Crystal record: C6H6Ga2F2O4 (P-1)

This crystal was modelled from C6H6B2F2O4 (P-1) by replacing B by Ga.

How was it computed?
We optimised the atoms and lattice with plane-wave HSE06+D3 in VASP, keeping the symmetry. For comparison we relaxed it with r2SCAN+D3(BJ) (our DFT code).

Computing times, on virtual CPUs of a shared AMD EPYC server
Method | k-points | One run
HSE06+D3 (VASP) | 3×3×2 | not given
r2SCAN+D3(BJ) (our DFT code) | 4×4×3 | 39 s on 1 CPU
r2SCAN+D4 (our DFT code) | 4×4×3 | 34 s on 1 CPU
ωB97X (VASP) | 2×2×2 | not given
HSE06+BSE (VASP) | 6×5×4 | not given
One run is the wall time to compute the 20-atom cell from scratch, at fixed geometry with those k-points, plus any analysis of its bands, orbitals and charges, which differs between methods. Semilocal runs correct the energies, forces and stresses of HSE06+D3 (VASP) for a coarse k-mesh, and a single run's time leaves them out. The time of a method with +BSE in its name includes its semilocal bands and screening, but not the run whose gap it borrows.

An atom moved by 0.9 Å as the cell relaxed, so its bonds may not be those that it was built with. The cell's proportions changed by 35% as it relaxed. The formation energy's elemental references include diamond-cubic C. HSE06+D3 (VASP): In tests on layered crystals, this functional mostly had a layer's own lattice within 1%, but put the layers 2 to 3% too far apart. The HSE06+D3 k-mesh is coarse, which can put its gap about 0.05 eV off.

Where are the atoms?
data_C6H6Ga2F2O4
_symmetry_space_group_name_H-M 'P-1'
_symmetry_Int_Tables_number 2
_cell_length_a 5.032
_cell_length_b 5.132
_cell_length_c 8.705
_cell_angle_alpha 80.51
_cell_angle_beta 85.23
_cell_angle_gamma 77.32
loop_
_atom_site_label
_atom_site_fract_x
_atom_site_fract_y
_atom_site_fract_z
H1 0.1145 0.7456 0.4413
H2 0.2348 0.0034 0.5891
H3 0.1899 0.1955 0.9784
Ga1 0.3884 0.3846 0.645
C1 0.5489 0.5509 0.1492
C2 0.6737 0.6706 0.0151
C3 0.3782 0.3837 0.1282
O1 0.2989 0.7023 0.492
O2 0.154 0.1669 0.6335
F1 0.2526 0.2642 0.2572

What does the calculation predict?
Method | Band gap (eV) | Formation energy (eV/atom) | Volume per atom (Å³)
HSE06+D3 | 4.59 | n/a | 10.80
r2SCAN+D3(BJ) | 3.69 | −0.845 | 10.40

In HSE06+D3 the gap is indirect. ωB97X typically makes a semiconductor's gap 4.2 eV too wide. The hybrid ωB97X in the program VASP disagrees on the band gap, giving 9.53 eV. Excitons were added by the Bethe-Salpeter equation (HSE06+BSE, in VASP), on PBEsol bands moved rigidly to the gap of HSE06+D3. In tests, such excitons' binding energies lay up to 35% above those of published calculations. The ions are held still. In a polar crystal their screening weakens the real binding, at times severalfold if it is well under 1 eV. The equation's k-mesh and limited bands can put its refractive index 5% off, or 10% near the absorption edge. HSE06's gap is often 1 to 3 eV too narrow in a wide-gap crystal, and about 1 eV in a thin film, which puts the excitons too low by as much, and an index up to 15% too high. In HSE06+BSE, the lowest direct exciton's binding energy is 1.54 eV, the lowest bright exciton's energy is 3.14 eV and the mean refractive index at 589 nm is 1.84. The binding energy counts from the smallest direct gap, and that exciton is bright.

What is known of its stability?
At 0 K, rVV10 in our DFT code finds no imaginary vibration at the zone centre.